Relaxed structures: PtS

In PtS, a fraction x of the S atoms was replaced by O. Every composition used one cell of 8 atoms with 4 of these sites, and the atoms and the lattice relaxed.

Pt4S3O (I-42m), relaxed in PBEsol (VASP):
{"group": "I-42m", "cell": {"a": 4.748, "c": 11.866}, "sites": [["O", "2a", 0, 0, 0], ["Pt", "8i", 0.2426, 0.2426, 0.8773], ["S", "2b", 0, 0, 0.5], ["S", "4e", 0, 0, 0.2555]]}

Pt2SO (Fmmm), relaxed in PBEsol (VASP):
{"group": "Fmmm", "cell": {"a": 6.398, "b": 6.55, "c": 11.683}, "sites": [["O", "8i", 0, 0, 0.1318], ["Pt", "8c", 0, 0.25, 0.25], ["Pt", "8g", 0.2355, 0, 0], ["S", "8i", 0, 0, 0.3786]]}

Pt4SO3 (I-42m), relaxed in PBEsol (VASP):
{"group": "I-42m", "cell": {"a": 4.473, "c": 11.159}, "sites": [["O", "2a", 0, 0, 0], ["O", "4e", 0, 0, 0.254], ["Pt", "8i", 0.2437, 0.2437, 0.872], ["S", "2b", 0, 0, 0.5]]}
